Relaxed structures: Cd3Hg2STe4

In Cd3Hg2STe4, one Cd atom in 9 (next to 4 Te) was replaced by Al, Zn or In. All runs used one cell of 30 atoms, in which the atoms and the lattice relaxed.

Cd3Hg2STe4 (P1), relaxed in r2SCAN (our DFT code):
30
Lattice="-1.7408 -4.5486 6.1551 1.74 -9.095 -6.1536 10.0879 2.2738 6.1769" pbc="T T T"
S 3.482 -9.095 -3.974
Cd 3.121 -6.821 -2.724
Te 0.545 -11.369 -1.519
Te 0.545 -6.821 -1.519
Cd 7.456 -6.822 -1.124
Te 4.721 -6.822 -0.364
Cd 0.216 -9.095 0.125
Cd 0.217 -4.547 0.124
Cd 0.217 0.001 0.124
Te 9.312 -6.821 0.979
Hg 4.163 -9.096 1.215
Hg 4.163 -4.548 1.214
S 1.741 -9.096 2.181
S 1.742 -4.548 2.181
Hg 8.705 -9.094 2.557
Hg 8.705 -4.546 2.556
Te 6.022 -9.097 3.39
Cd 1.38 -6.822 3.43
Te 6.023 -4.549 3.39
Cd 1.381 -2.274 3.43
Te 6.023 -0.001 3.389
Te -1.196 -6.822 4.635
Cd 5.716 -6.823 5.03
Cd 5.716 -2.275 5.03
Te 2.981 -6.823 5.791
Te 2.981 -2.275 5.79
Te 7.572 -6.822 7.134
Te 7.572 -2.274 7.133
Hg 2.423 -4.549 7.369
Hg 6.964 -4.547 8.711

Cd3Hg2STe4 (P1), relaxed in PBEsol (our DFT code):
30
Lattice="-1.7295 -4.4916 6.1178 1.7279 -8.9794 -6.1155 9.9868 2.2454 6.1294" pbc="T T T"
S 3.454 -8.98 -3.954
Cd 3.094 -6.735 -2.71
Te 0.54 -11.225 -1.512
Te 0.54 -6.734 -1.513
Cd 7.382 -6.735 -1.119
Te 4.677 -6.736 -0.369
Cd 0.214 -8.979 0.128
Cd 0.214 -4.489 0.127
Cd 0.215 0.002 0.126
Te 9.224 -6.734 0.963
Hg 4.117 -8.981 1.21
Hg 4.118 -4.491 1.209
S 1.725 -8.981 2.163
S 1.726 -4.491 2.163
Hg 8.621 -8.979 2.54
Hg 8.622 -4.488 2.539
Te 5.962 -8.982 3.36
Cd 1.365 -6.736 3.407
Te 5.962 -4.491 3.359
Cd 1.366 -2.246 3.407
Te 5.963 -0.001 3.358
Te -1.189 -6.735 4.604
Cd 5.653 -6.736 4.998
Cd 5.653 -2.246 4.997
Te 2.948 -6.737 5.748
Te 2.948 -2.247 5.747
Te 7.495 -6.735 7.08
Te 7.495 -2.245 7.079
Hg 2.389 -4.492 7.326
Hg 6.893 -4.49 8.656

Cd3Hg2STe4 (P1), relaxed in HSEsol (VASP):
30
Lattice="-1.721 -4.4936 6.0925 1.7191 -8.9724 -6.0821 9.9495 2.2411 6.1034" pbc="T T T"
S 3.446 -8.974 -3.932
Cd 3.081 -6.729 -2.687
Te 0.531 -11.22 -1.501
Te 0.532 -6.731 -1.504
Cd 7.349 -6.73 -1.115
Te 4.654 -6.735 -0.35
Cd 0.204 -8.975 0.127
Cd 0.205 -4.486 0.124
Cd 0.206 0.002 0.12
Te 9.179 -6.733 0.97
Hg 4.115 -8.979 1.213
Hg 4.116 -4.49 1.21
S 1.725 -8.979 2.157
S 1.726 -4.49 2.154
Hg 8.592 -8.977 2.528
Hg 8.592 -4.488 2.524
Te 5.945 -4.492 3.349
Te 5.946 -0.003 3.346
Te 5.945 -8.98 3.353
Cd 1.361 -6.734 3.402
Cd 1.362 -2.246 3.398
Te -1.189 -6.736 4.585
Cd 5.628 -6.735 4.974
Cd 5.629 -2.247 4.97
Te 2.934 -6.74 5.739
Te 2.934 -2.251 5.735
Te 7.459 -6.738 7.059
Te 7.46 -2.25 7.056
Hg 2.395 -4.495 7.299
Hg 6.872 -4.493 8.613

Al substituting for Cd (next to 4 Te) in Cd3Hg2STe4 (P1), 1 in 9, relaxed in r2SCAN (our DFT code):
30
Lattice="-1.7495 -4.5115 6.165 1.7564 -9.0565 -6.1876 10.1058 2.2665 6.186" pbc="T T T"
Cd 1.861 -9.03 -6.096
S 3.404 -9.036 -4.042
Cd 3.209 -6.775 -2.758
Te 0.56 -11.268 -1.547
Te 0.635 -6.802 -1.546
Al 7.455 -6.798 -1.189
Te 4.917 -6.815 -0.423
Cd 0.205 -9.024 0.148
Cd 0.226 -4.543 0.101
Te 9.155 -6.814 0.837
Hg 4.18 -9.131 1.205
Hg 4.224 -4.535 1.24
S 1.764 -4.529 2.139
S 1.764 -9.012 2.173
Hg 8.737 -9.133 2.571
Hg 8.765 -4.516 2.585
Cd 1.406 -6.752 3.433
Te 6.079 -4.529 3.407
Cd 1.369 -2.269 3.384
Te 6.011 0.143 3.429
Te 6.034 -9.142 3.476
Te -1.167 -6.758 4.661
Cd 5.719 -2.226 5.022
Cd 5.716 -6.779 5.089
Te 2.989 -2.271 5.731
Te 2.991 -6.771 5.805
Te 7.592 -2.27 7.1
Te 7.581 -6.745 7.168
Hg 2.312 -4.501 7.354
Hg 6.997 -4.48 8.794

Al substituting for Cd (next to 4 Te) in Cd3Hg2STe4 (P1), 1 in 9, relaxed in PBEsol (our DFT code):
30
Lattice="-1.7304 -4.4676 6.1114 1.7355 -8.9648 -6.1318 9.9974 2.2442 6.1325" pbc="T T T"
Cd 1.856 -8.943 -6.039
S 3.379 -8.947 -4.002
Cd 3.162 -6.707 -2.735
Te 0.549 -11.158 -1.534
Te 0.613 -6.735 -1.536
Al 7.37 -6.73 -1.171
Te 4.834 -6.743 -0.409
Cd 0.208 -8.936 0.147
Cd 0.224 -4.5 0.104
Te 9.076 -6.744 0.848
Hg 4.141 -9.031 1.198
Hg 4.178 -4.483 1.23
S 1.751 -4.485 2.121
S 1.754 -8.924 2.152
Hg 8.64 -9.029 2.546
Hg 8.666 -4.472 2.551
Te 5.964 -9.038 3.436
Cd 1.389 -6.687 3.402
Te 6.007 -4.485 3.378
Cd 1.353 -2.247 3.355
Te 5.946 0.122 3.395
Te -1.157 -6.698 4.617
Cd 5.65 -6.711 5.045
Cd 5.651 -2.21 4.985
Te 2.949 -2.249 5.686
Te 2.952 -6.699 5.754
Te 7.51 -2.245 7.042
Te 7.502 -6.678 7.103
Hg 2.304 -4.453 7.31
Hg 6.924 -4.435 8.709

Al substituting for Cd (next to 4 Te) in Cd3Hg2STe4 (P1), 1 in 9, relaxed in HSE06 (VASP):
30
Lattice="-1.753 -4.5408 6.1886 1.7535 -9.0751 -6.1837 10.0435 2.2668 6.1755" pbc="T T T"
S 3.413 -9.067 -4.036
Cd 3.183 -6.793 -2.758
Te 0.543 -11.312 -1.527
Te 0.609 -6.831 -1.541
Al 7.41 -6.816 -1.192
Te 4.882 -6.827 -0.402
Cd 0.22 -4.564 0.103
Cd 0.124 0.023 0.08
Cd 0.198 -9.058 0.154
Te 9.103 -6.833 0.837
Hg 4.172 -9.134 1.217
Hg 4.218 -4.539 1.244
S 1.763 -4.558 2.148
S 1.757 -9.053 2.188
Hg 8.682 -9.139 2.554
Hg 8.707 -4.533 2.552
Te 6.036 -4.557 3.428
Cd 1.357 -2.289 3.4
Te 5.97 0.137 3.444
Te 5.988 -9.196 3.505
Cd 1.385 -6.787 3.455
Te -1.189 -6.804 4.684
Cd 5.677 -2.243 5.025
Cd 5.67 -6.82 5.091
Te 2.954 -6.803 5.846
Te 2.955 -2.281 5.77
Te 7.531 -2.286 7.121
Te 7.516 -6.785 7.19
Hg 2.314 -4.516 7.369
Hg 6.946 -4.505 8.777

Zn substituting for Cd (next to 4 Te) in Cd3Hg2STe4 (P1), 1 in 9, relaxed in r2SCAN (our DFT code):
30
Lattice="-1.7372 -4.5281 6.1301 1.738 -9.0562 -6.1299 10.0286 2.2634 6.1409" pbc="T T T"
S 3.425 -9.054 -3.975
Cd 3.16 -6.787 -2.699
Te 0.52 -11.307 -1.533
Te 0.569 -6.806 -1.542
Zn 7.396 -6.797 -1.152
Te 4.841 -6.81 -0.388
Cd 0.232 -9.048 0.135
Cd 0.219 -4.543 0.105
Cd 0.143 0.011 0.109
Te 9.132 -6.816 0.843
Hg 4.207 -9.05 1.226
Hg 4.188 -4.556 1.188
S 1.758 -4.541 2.146
S 1.771 -9.045 2.173
Hg 8.61 -9.048 2.517
Hg 8.673 -4.558 2.485
Cd 1.385 -6.784 3.419
Te 6.009 -4.536 3.382
Cd 1.358 -2.278 3.393
Te 5.968 -9.165 3.471
Te 5.949 0.11 3.453
Te -1.19 -6.788 4.618
Cd 5.687 -6.813 5.016
Cd 5.675 -2.246 4.997
Te 2.964 -6.773 5.791
Te 2.948 -2.267 5.755
Te 7.532 -6.764 7.12
Te 7.527 -2.268 7.094
Hg 2.389 -4.508 7.374
Hg 6.874 -4.505 8.704

Zn substituting for Cd (next to 4 Te) in Cd3Hg2STe4 (P1), 1 in 9, relaxed in PBEsol (our DFT code):
30
Lattice="-1.7251 -4.4728 6.0921 1.725 -8.9442 -6.0911 9.9359 2.2358 6.0963" pbc="T T T"
S 3.4 -8.942 -3.953
Cd 3.133 -6.703 -2.682
Te 0.518 -11.168 -1.524
Te 0.564 -6.722 -1.533
Zn 7.33 -6.712 -1.139
Te 4.795 -6.726 -0.39
Cd 0.227 -8.937 0.139
Cd 0.216 -4.485 0.108
Cd 0.145 0.01 0.114
Te 9.058 -6.731 0.837
Hg 4.159 -8.94 1.218
Hg 4.141 -4.498 1.183
S 1.742 -4.484 2.128
S 1.754 -8.935 2.156
Hg 8.536 -8.936 2.507
Hg 8.596 -4.501 2.477
Te 5.913 -9.051 3.438
Cd 1.371 -6.701 3.396
Te 5.952 -4.48 3.351
Cd 1.346 -2.249 3.371
Te 5.895 0.108 3.422
Te -1.183 -6.704 4.584
Cd 5.629 -6.729 4.981
Cd 5.619 -2.219 4.963
Te 2.934 -6.689 5.747
Te 2.921 -2.241 5.712
Te 7.457 -2.239 7.041
Te 7.46 -6.682 7.066
Hg 2.36 -4.453 7.331
Hg 6.81 -4.45 8.645

Zn substituting for Cd (next to 4 Te) in Cd3Hg2STe4 (P1), 1 in 9, relaxed in HSEsol (VASP):
30
Lattice="-1.7165 -4.4746 6.0666 1.716 -8.9366 -6.0574 9.8972 2.2314 6.07" pbc="T T T"
S 3.394 -8.937 -3.931
Cd 3.118 -6.699 -2.662
Te 0.51 -11.162 -1.513
Te 0.555 -6.719 -1.523
Zn 7.297 -6.705 -1.138
Te 4.768 -6.722 -0.373
Cd 0.216 -8.933 0.139
Cd 0.206 -4.484 0.107
Cd 0.139 0.012 0.108
Te 9.016 -6.727 0.846
Hg 4.152 -8.935 1.219
Hg 4.138 -4.497 1.187
S 1.752 -8.933 2.15
S 1.741 -4.486 2.121
Hg 8.507 -8.932 2.494
Hg 8.564 -4.5 2.465
Te 5.933 -4.478 3.345
Te 5.896 -9.044 3.425
Cd 1.365 -6.701 3.391
Cd 1.342 -2.25 3.361
Te 5.88 0.102 3.406
Te -1.183 -6.705 4.568
Cd 5.593 -2.216 4.939
Cd 5.603 -6.728 4.957
Te 2.92 -6.693 5.737
Te 2.905 -2.243 5.699
Te 7.422 -6.688 7.045
Te 7.419 -2.243 7.019
Hg 2.368 -4.457 7.301
Hg 6.792 -4.455 8.602

Zn substituting for Cd (next to 4 Te) in Cd3Hg2STe4 (P1), 1 in 9, relaxed in HSE06 (VASP):
30
Lattice="-1.7382 -4.5292 6.1483 1.7396 -9.0499 -6.1417 10.0151 2.2592 6.15" pbc="T T T"
S 3.44 -9.05 -3.989
Cd 3.152 -6.785 -2.696
Te 0.515 -11.303 -1.534
Te 0.559 -6.802 -1.544
Zn 7.385 -6.789 -1.159
Te 4.825 -6.805 -0.377
Cd 0.218 -9.045 0.137
Cd 0.21 -4.54 0.108
Cd 0.142 0.01 0.11
Te 9.123 -6.812 0.856
Hg 4.205 -9.049 1.234
Hg 4.193 -4.553 1.203
S 1.762 -4.54 2.148
S 1.772 -9.044 2.173
Hg 8.614 -9.048 2.52
Hg 8.668 -4.558 2.491
Cd 1.379 -6.784 3.439
Te 6.008 -4.533 3.389
Cd 1.356 -2.277 3.414
Te 5.971 -9.156 3.467
Te 5.955 0.105 3.45
Te -1.2 -6.788 4.629
Cd 5.669 -6.813 5.019
Cd 5.661 -2.243 5
Te 2.954 -6.777 5.814
Te 2.942 -2.269 5.779
Te 7.506 -6.771 7.136
Te 7.505 -2.271 7.11
Hg 2.401 -4.513 7.396
Hg 6.876 -4.51 8.712

In substituting for Cd (next to 4 Te) in Cd3Hg2STe4 (P1), 1 in 9, relaxed in r2SCAN (our DFT code):
30
Lattice="-1.7535 -4.5424 6.1903 1.7537 -9.0909 -6.1949 10.1596 2.2742 6.2143" pbc="T T T"
S 3.485 -9.087 -4.014
Cd 3.156 -6.813 -2.765
Te 0.58 -11.349 -1.517
Te 0.592 -6.82 -1.513
In 7.515 -6.816 -1.153
Te 4.773 -6.814 -0.38
Cd 0.188 -9.083 0.139
Cd 0.212 -4.547 0.131
Cd 0.203 0.004 0.12
Te 9.362 -6.807 0.997
Hg 4.129 -9.139 1.194
Hg 4.183 -4.521 1.268
S 1.726 -9.079 2.187
S 1.737 -4.542 2.185
Hg 8.818 -9.139 2.612
Hg 8.778 -4.503 2.654
Te 6.082 -9.078 3.371
Cd 1.39 -6.805 3.448
Te 6.073 -4.545 3.418
Cd 1.396 -2.271 3.439
Te 6.085 0.01 3.361
Te -1.185 -6.814 4.673
Cd 5.742 -6.811 5.082
Cd 5.752 -2.258 5.061
Te 3.006 -6.834 5.802
Te 3.014 -2.283 5.79
Te 7.612 -6.823 7.169
Te 7.625 -2.274 7.151
Hg 2.377 -4.557 7.365
Hg 7.074 -4.542 8.778

In substituting for Cd (next to 4 Te) in Cd3Hg2STe4 (P1), 1 in 9, relaxed in PBEsol (our DFT code):
30
Lattice="-1.7354 -4.4933 6.1356 1.7358 -8.9943 -6.1411 10.0518 2.2502 6.1589" pbc="T T T"
S 3.457 -8.99 -3.976
Cd 3.112 -6.738 -2.742
Te 0.568 -11.228 -1.511
Te 0.571 -6.746 -1.508
In 7.43 -6.745 -1.139
Te 4.698 -6.743 -0.375
Cd 0.192 -8.986 0.135
Cd 0.216 -4.499 0.13
Cd 0.214 0.004 0.119
Te 9.281 -6.736 0.994
Hg 4.096 -9.042 1.195
Hg 4.142 -4.477 1.255
S 1.715 -8.982 2.164
S 1.727 -4.492 2.165
Hg 8.719 -9.038 2.577
Hg 8.681 -4.462 2.61
Te 6.014 -8.967 3.337
Te 6.022 -0.003 3.324
Cd 1.377 -6.732 3.418
Te 6.004 -4.497 3.387
Cd 1.378 -2.247 3.412
Te -1.173 -6.742 4.628
Cd 5.676 -6.735 5.043
Cd 5.688 -2.237 5.018
Te 2.979 -2.26 5.74
Te 2.968 -6.756 5.755
Te 7.535 -6.748 7.105
Te 7.548 -2.249 7.085
Hg 2.359 -4.503 7.317
Hg 7 -4.49 8.697

In substituting for Cd (next to 4 Te) in Cd3Hg2STe4 (P1), 1 in 9, relaxed in HSE06 (VASP):
30
Lattice="-1.7438 -4.5437 6.2068 1.7445 -9.1001 -6.216 10.1256 2.2776 6.2392" pbc="T T T"
S 3.473 -9.096 -4.038
Cd 3.143 -6.821 -2.777
Te 0.552 -11.357 -1.531
Te 0.58 -6.82 -1.522
In 7.474 -6.832 -1.155
Te 4.743 -6.812 -0.371
Cd 0.194 -9.087 0.132
Cd 0.212 -4.547 0.129
Cd 0.194 0.003 0.114
Te 9.303 -6.814 1.003
Hg 4.157 -9.142 1.201
Hg 4.196 -4.515 1.275
S 1.748 -9.087 2.177
S 1.748 -4.543 2.184
Hg 8.79 -9.151 2.603
Hg 8.764 -4.508 2.649
Te 6.058 -9.092 3.401
Te 6.059 -4.549 3.431
Te 6.06 0.013 3.387
Cd 1.39 -6.814 3.457
Cd 1.385 -2.275 3.456
Te -1.191 -6.815 4.679
Cd 5.723 -6.813 5.098
Cd 5.727 -2.268 5.075
Te 2.991 -6.83 5.828
Te 2.993 -2.28 5.821
Te 7.582 -6.819 7.199
Te 7.587 -2.278 7.182
Hg 2.393 -4.558 7.397
Hg 7.057 -4.545 8.801
